Relaxed structures: CO2

In CO2, every O atom was replaced by S, Se or Te. Each began in the structure of CO2, and the atoms and the lattice relaxed within its symmetry.

CSe2 (P42/mnm), relaxed in optPBE-vdW (VASP):
{"group": "P4_2/mnm", "cell": {"a": 5.711, "c": 6.035}, "sites": [["C", "2b", 0, 0, 0.5], ["Se", "4g", 0.2121, 0.2121, 0.5]]}

CTe2 (P42/mnm), unstable to distortion according to a learned potential, relaxed in optB86b-vdW (VASP):
{"group": "P4_2/mnm", "cell": {"a": 6.77, "c": 4.551}, "sites": [["C", "2b", 0, 0, 0.5], ["Te", "4g", 0.2011, 0.2011, 0.5]]}
